Crystal record: GdNi5Ge (P63/mmc)

The starting structure is that of PrNi5Sn (P63/mmc), with Pr replaced by Gd, and Sn replaced by Ge.

VASP relaxed the atoms and the lattice in PBE+U, with PBE PAW potentials (Ni_pv, Ge_d, Gd), a 520 eV cutoff, Gaussian smearing of 0.1 eV, U = 6 eV on Gd f and 6×6×2 k-points along the computed cell's own vectors. The spins are collinear and spin–orbit coupling is left out, so no moment has an orbital part. An atom's moment is the part within a sphere round it, so the atoms' moments needn't add up to the cell's.

Computing times, on virtual CPUs of a shared Intel Xeon server
Method | k-points | Work | Runs | Total CPU time
PBE+U (VASP) | 6×6×2 | 1 cell of 28 atoms, relaxed | 4 | 71 h
A total includes any relaxation, mostly from another method's geometry, and further runs for band edges, spin states, other properties or references, whose cells and meshes can differ.

The PBE+U formation energy is against the pure elements, each relaxed by the same method, and has no fitted corrections. In a test on known compounds, such values lay typically 0.05 eV per atom from measured enthalpies, and over 0.18 in one case of ten. It doesn't show whether the crystal is stable against other compounds.

The crystal is hexagonal (P63/mmc). Its 28-atom cell in extended XYZ format, in Å:
28
Lattice="4.8216 0 0 -2.4108 4.1756 0 0 0 18.9062" pbc="T T T"
Ni 0 1.389 16.228
Ni 1.208 3.481 16.228
Ni -1.208 3.481 16.228
Ni 2.411 2.787 2.678
Ni 1.203 0.694 2.678
Ni 3.619 0.694 2.678
Ni 2.411 2.787 6.775
Ni 1.203 0.694 6.775
Ni 3.619 0.694 6.775
Ni 0 1.389 12.132
Ni 1.208 3.481 12.132
Ni -1.208 3.481 12.132
Ni 2.411 1.392 8.803
Ni 0 2.784 10.103
Ni 0 2.784 18.256
Ni 2.411 1.392 0.65
Ni 2.411 1.392 4.727
Ni 0 2.784 14.18
Ni 0 0 14.18
Ni 0 0 4.727
Ge 2.411 1.392 17.195
Ge 0 2.784 1.711
Ge 0 2.784 7.742
Ge 2.411 1.392 11.164
Gd 2.411 1.392 14.18
Gd 0 2.784 4.727
Gd 0 0 0
Gd 0 0 9.453

Spin moments in μB, in the same order of atoms:
PBE+U: −0.09 −0.09 −0.09 −0.09 −0.09 −0.09 −0.09 −0.09 −0.09 −0.09 −0.09 −0.09 −0.08 −0.08 −0.08 −0.08 −0.15 −0.15 −0.16 −0.16 −0.01 −0.01 −0.01 −0.01 6.90 6.90 6.90 6.90

Property | Method and value
Net spin moment of the 28-atom cell | PBE+U gives 26.94 μB
Formation energy | PBE+U gives −0.346 eV/atom
Volume | PBE+U gives 13.59 Å³ per atom

In PBE+U the state given has antiparallel spins that don't cancel, and no gap or one of under 0.1 eV. Its spins started with sizes of 1.5 μB on Ni and 7 μB on Gd. The crystal was first relaxed from a start with the spin of Gd opposed to those of the 3d metals, and one other pattern of signs was then tried at that geometry. That ended with much the same moments as the first. An order that wasn't tried may lie lower. The relaxation kept the symmetry of the atoms and their starting spins. Any distortions of under 0.02 Å were then averaged out.